Relaxed structures: Al2O3

In Al2O3, one O atom in 24 was replaced by H or N. All runs used one cell of 40 atoms, in which the atoms and the lattice relaxed.

H substituting for O in Al2O3 (R-3c), 1 in 24, spin-polarized, relaxed in PBE (VASP):
{"group": "C2", "cell": {"a": 10.548, "b": 9.567, "c": 7.046, "beta": 95.76}, "sites": [["Al", "4c", 0.0984, 0.7468, 0.3963], ["Al", "4c", 0.1012, 0.2514, 0.8958], ["Al", "4c", 0.1019, 0.7488, 0.8988], ["Al", "4c", 0.1106, 0.2525, 0.4031], ["Al", "4c", 0.1446, 0.9989, 0.6027], ["Al", "4c", 0.1465, 0.0001, 0.0994], ["Al", "4c", 0.1488, 0.5007, 0.1023], ["Al", "4c", 0.1565, 0.4979, 0.6025], ["H", "2b", 0, 0.4077, 0.5], ["O", "2a", 0, 0.099, 0], ["O", "2a", 0, 0.596, 0], ["O", "2b", 0, 0.9032, 0.5], ["O", "4c", 0.0748, 0.6687, 0.6539], ["O", "4c", 0.0754, 0.3294, 0.1576], ["O", "4c", 0.0754, 0.1774, 0.6501], ["O", "4c", 0.0756, 0.8263, 0.1524], ["O", "4c", 0.1711, 0.9238, 0.8474], ["O", "4c", 0.1728, 0.0766, 0.3459], ["O", "4c", 0.1761, 0.423, 0.8506], ["O", "4c", 0.1766, 0.5768, 0.3459], ["O", "4c", 0.2388, 0.8438, 0.5032], ["O", "4c", 0.2489, 0.1543, 0.0003]]}

N substituting for O in Al2O3 (R-3c), 1 in 24, spin-polarized, relaxed in PBE (VASP):
{"group": "C2", "cell": {"a": 10.421, "b": 9.659, "c": 7.039, "beta": 95.72}, "sites": [["Al", "4c", 0.1009, 0.7499, 0.3969], ["Al", "4c", 0.1019, 0.2496, 0.8953], ["Al", "4c", 0.1029, 0.7502, 0.8993], ["Al", "4c", 0.1051, 0.248, 0.4053], ["Al", "4c", 0.1472, 0.4998, 0.1022], ["Al", "4c", 0.1473, 0.9973, 0.6028], ["Al", "4c", 0.1474, 0.0003, 0.1008], ["Al", "4c", 0.1506, 0.5031, 0.6018], ["N", "2b", 0, 0.4063, 0.5], ["O", "2a", 0, 0.0981, 0], ["O", "2a", 0, 0.597, 0], ["O", "2b", 0, 0.903, 0.5], ["O", "4c", 0.0748, 0.3276, 0.1586], ["O", "4c", 0.0764, 0.827, 0.1523], ["O", "4c", 0.0771, 0.6753, 0.6541], ["O", "4c", 0.0774, 0.1697, 0.6538], ["O", "4c", 0.1735, 0.4233, 0.8481], ["O", "4c", 0.1737, 0.0761, 0.3467], ["O", "4c", 0.1739, 0.9232, 0.8482], ["O", "4c", 0.1743, 0.5774, 0.346], ["O", "4c", 0.2468, 0.8462, 0.4997], ["O", "4c", 0.2493, 0.1536, 0.0004]]}
